Trigonal NbMo6 from first principles

The starting structure is a calculated one from the Alexandria database (agm005547725).

How was it computed?
Structure relaxed by r2SCAN in the program VASP. Relaxed separately: PBEsol (Quantum ESPRESSO) and the machine-learned potential MACE-MPA-0.

Computing times, on virtual CPUs of a shared Intel Xeon server
Method | k-points | One run
r2SCAN (VASP) | 10×10×10 | not given
r2SCAN (GPAW) | 10×10×10 | 6 min on 8 CPUs
PBEsol (Quantum ESPRESSO) | 10×10×10 | not given
TASK (VASP) | 10×10×10 | not given
MACE-MPA-0 | n/a | under 1 s on 1 CPU
One run is the wall time to compute the 7-atom cell from scratch, at fixed geometry with those k-points, plus any analysis of its bands, orbitals and charges, which differs between methods.

The density of states is a broadened average over interpolated bands, and can be 20% or more from the value at the Fermi level itself.

Where are the atoms?
The crystal is trigonal (R-3m). Its primitive cell in POSCAR format:
NbMo6
1.0
2.2434 3.8857 0
-2.2434 3.8857 0
0 -2.5905 6.4099
Nb Mo
1 6
Direct
0 0 0
0.144 0.144 0.4319
0.856 0.856 0.5681
0.2845 0.2845 0.8536
0.7155 0.7155 0.1464
0.4287 0.4287 0.2861
0.5713 0.5713 0.7139

What is known of its stability?
At 0 K, MACE-MPA-0 finds no imaginary vibration in a supercell of 56 atoms.

What does the calculation predict?
Method | Formation energy (eV/atom) | Volume per atom (Å³) | Bulk modulus (GPa) | Density of states at E_F (states/eV per atom)
r2SCAN | −0.059 | 15.96 | n/a | 0.49
PBEsol | −0.057 | 15.56 | n/a | 0.52
MACE-MPA-0 | −0.055 | 16.01 | 308 | n/a

It has no band gap in r2SCAN, and the states at the Fermi level are mainly Mo d.